Computed properties of LaZrPd6 (P4/mmm)

The starting structure is a calculated one, made by putting other elements into a structure from the Materials Project or the Crystallography Open Database and relaxing it with the learned potential PET-OMat.

We optimised the atoms and lattice with plane-wave r2SCAN in VASP, keeping the symmetry. For comparison we relaxed it with PBEsol (VASP) and the machine-learned potential MACE-MPA-0.

Computing times, on virtual CPUs of a shared Intel Xeon server
Method | k-points | One run
r2SCAN (VASP) | 9×9×5 | not given
r2SCAN (GPAW) | 9×9×5 | 4.1 min on 8 CPUs
PBEsol (VASP) | 9×9×5 | not given
rSCAN (VASP) | 9×9×5 | not given
r2SCAN-L (VASP) | 9×9×5 | not given
HSE06 (VASP) | 8×8×4 | not given
HSE12s (VASP) | 8×8×4 | not given
MACE-MPA-0 | n/a | under 1 s on 1 CPU
One run is the wall time to compute the 8-atom cell from scratch, at fixed geometry with those k-points, plus any analysis of its bands, orbitals and charges, which differs between methods. HSE06 (VASP) takes its exact exchange from every second k-point along each axis.

The density of states is a broadened average over interpolated bands, and can be 20% or more from the value at the Fermi level itself.

Method | Formation energy (eV/atom) | Volume per atom (Å³) | Bulk modulus (GPa) | Density of states at E_F (states/eV per atom)
r2SCAN | −0.844 | 17.26 | n/a | 0.18
PBEsol | −0.825 | 16.72 | n/a | 0.18
MACE-MPA-0 | −0.818 | 17.70 | 149 | n/a

It has no band gap in r2SCAN. It has none in HSE06 or HSE12s either.

At 0 K, MACE-MPA-0 finds no imaginary vibration in a supercell of 32 atoms.

The crystal is tetragonal (P4/mmm). Its primitive cell in extended XYZ format, in Å:
8
Lattice="4.097 0 0 0 0 -4.097 0 8.2258 0" pbc="T T T"
Zr 0 4.113 0
Pd 2.049 0 -2.049
Pd 2.049 4.113 -2.049
Pd 0 2.191 -2.049
Pd 0 6.035 -2.049
Pd 2.049 2.191 0
Pd 2.049 6.035 0
La 0 0 0